Relaxed structures: K2YAuCl6

In K2YAuCl6, every K atom was replaced by Na, Rb, Ag or Cs. Each began in the structure of K2YAuCl6, and the atoms and the lattice relaxed within its symmetry.

K2YAuCl6 (Fm-3m), unstable to distortion according to a learned potential, relaxed in PBE (Quantum ESPRESSO):
{"group": "Fm-3m", "cell": {"a": 10.71}, "sites": [["Au", "4b", 0, 0, 0.5], ["Cl", "24e", 0, 0, 0.2452], ["K", "8c", 0.25, 0.25, 0.25], ["Y", "4a", 0, 0, 0]]}

K2YAuCl6 (Fm-3m), unstable to distortion according to a learned potential, relaxed in PW91 (VASP):
{"group": "Fm-3m", "cell": {"a": 10.702}, "sites": [["Au", "4b", 0, 0, 0.5], ["Cl", "24e", 0, 0, 0.2452], ["K", "8c", 0.25, 0.25, 0.25], ["Y", "4a", 0, 0, 0]]}

Rb2YAuCl6 (Fm-3m), unstable to distortion according to a learned potential, relaxed in PBE (Quantum ESPRESSO):
{"group": "Fm-3m", "cell": {"a": 10.758}, "sites": [["Au", "4b", 0, 0, 0.5], ["Cl", "24e", 0, 0, 0.2447], ["Rb", "8c", 0.25, 0.25, 0.25], ["Y", "4a", 0, 0, 0]]}

Ag2YAuCl6 (Fm-3m), unstable to distortion according to a learned potential, relaxed in PW91 (VASP):
{"group": "Fm-3m", "cell": {"a": 10.527}, "sites": [["Ag", "8c", 0.25, 0.25, 0.25], ["Au", "4b", 0, 0, 0.5], ["Cl", "24e", 0, 0, 0.2474], ["Y", "4a", 0, 0, 0]]}

Cs2YAuCl6 (Fm-3m), unstable to distortion according to a learned potential, relaxed in PBE (Quantum ESPRESSO):
{"group": "Fm-3m", "cell": {"a": 10.841}, "sites": [["Au", "4b", 0, 0, 0.5], ["Cl", "24e", 0, 0, 0.2438], ["Cs", "8c", 0.25, 0.25, 0.25], ["Y", "4a", 0, 0, 0]]}

Ag2YAuCl6 (Fm-3m), held on the lattice of K2YAuCl6, relaxed in PBE (Quantum ESPRESSO):
{"group": "Fm-3m", "cell": {"a": 10.71}, "sites": [["Ag", "8c", 0.25, 0.25, 0.25], ["Au", "4b", 0, 0, 0.5], ["Cl", "24e", 0, 0, 0.246], ["Y", "4a", 0, 0, 0]]}
